Relaxed structures: SrNi2F6

In SrNi2F6, every Ni atom was replaced by Cr, Fe or Cu. Each began in the structure of SrNi2F6, and the atoms and the lattice relaxed within its symmetry.

SrNi2F6 (P-31m), spin-polarized, relaxed in r2SCAN0 (our DFT code):
{"group": "P-31m", "cell": {"a": 5.223, "c": 5.216}, "sites": [["F", "6k", 0, 0.3635, 0.2897], ["Ni", "2d", "1/3", "2/3", 0.5], ["Sr", "1a", 0, 0, 0]]}

SrCr2F6 (P-31m), spin-polarized, unstable to distortion according to a learned potential, relaxed in PBEsol (our DFT code):
{"group": "P-31m", "cell": {"a": 5.599, "c": 4.881}, "sites": [["Cr", "2d", "1/3", "2/3", 0.5], ["F", "6k", 0, 0.3589, 0.2853], ["Sr", "1a", 0, 0, 0]]}

SrCr2F6 (P-31m), spin-polarized, unstable to distortion according to a learned potential, relaxed in r2SCAN+rVV10 (our DFT code):
{"group": "P-31m", "cell": {"a": 5.608, "c": 4.845}, "sites": [["Cr", "2d", "1/3", "2/3", 0.5], ["F", "6k", 0, 0.3601, 0.2822], ["Sr", "1a", 0, 0, 0]]}

SrFe2F6 (P-31m), spin-polarized, relaxed in PBEsol (our DFT code):
{"group": "P-31m", "cell": {"a": 5.173, "c": 5.529}, "sites": [["F", "6k", 0, 0.3538, 0.2827], ["Fe", "2d", "1/3", "2/3", 0.5], ["Sr", "1a", 0, 0, 0]]}

SrFe2F6 (P-31m), spin-polarized, relaxed in r2SCAN+rVV10 (our DFT code):
{"group": "P-31m", "cell": {"a": 5.26, "c": 5.394}, "sites": [["F", "6k", 0, 0.3525, 0.2848], ["Fe", "2d", "1/3", "2/3", 0.5], ["Sr", "1a", 0, 0, 0]]}

SrCu2F6 (P-31m), spin-polarized, unstable to distortion according to a learned potential, relaxed in PBEsol (our DFT code):
{"group": "P-31m", "cell": {"a": 5.342, "c": 5.061}, "sites": [["Cu", "2d", "1/3", "2/3", 0.5], ["F", "6k", 0, 0.3667, 0.2865], ["Sr", "1a", 0, 0, 0]]}

SrCu2F6 (P-31m), spin-polarized, unstable to distortion according to a learned potential, relaxed in r2SCAN+rVV10 (our DFT code):
{"group": "P-31m", "cell": {"a": 5.323, "c": 5.051}, "sites": [["Cu", "2d", "1/3", "2/3", 0.5], ["F", "6k", 0, 0.3686, 0.2852], ["Sr", "1a", 0, 0, 0]]}

SrCu2F6 (P-31m), spin-polarized, unstable to distortion according to a learned potential, relaxed in r2SCAN0 (VASP):
{"group": "P-31m", "cell": {"a": 5.264, "c": 5.214}, "sites": [["Cu", "2d", "1/3", "2/3", 0.5], ["F", "6k", 0, 0.3648, 0.288], ["Sr", "1a", 0, 0, 0]]}

SrCu2F6 (P-31m), held on the lattice of SrNi2F6, spin-polarized, relaxed in r2SCAN (our DFT code):
{"group": "P-31m", "cell": {"a": 5.233, "c": 5.244}, "sites": [["Cu", "2d", "1/3", "2/3", 0.5], ["F", "6k", 0, 0.3671, 0.2871], ["Sr", "1a", 0, 0, 0]]}

SrCu2F6 (P-31m), held on the lattice of SrNi2F6, spin-polarized, relaxed in PBEsol (our DFT code):
{"group": "P-31m", "cell": {"a": 5.218, "c": 5.212}, "sites": [["Cu", "2d", "1/3", "2/3", 0.5], ["F", "6k", 0, 0.3663, 0.2855], ["Sr", "1a", 0, 0, 0]]}

SrCu2F6 (P-31m), held on the lattice of SrNi2F6, spin-polarized, relaxed in r2SCAN+rVV10 (our DFT code):
{"group": "P-31m", "cell": {"a": 5.214, "c": 5.212}, "sites": [["Cu", "2d", "1/3", "2/3", 0.5], ["F", "6k", 0, 0.3676, 0.2854], ["Sr", "1a", 0, 0, 0]]}
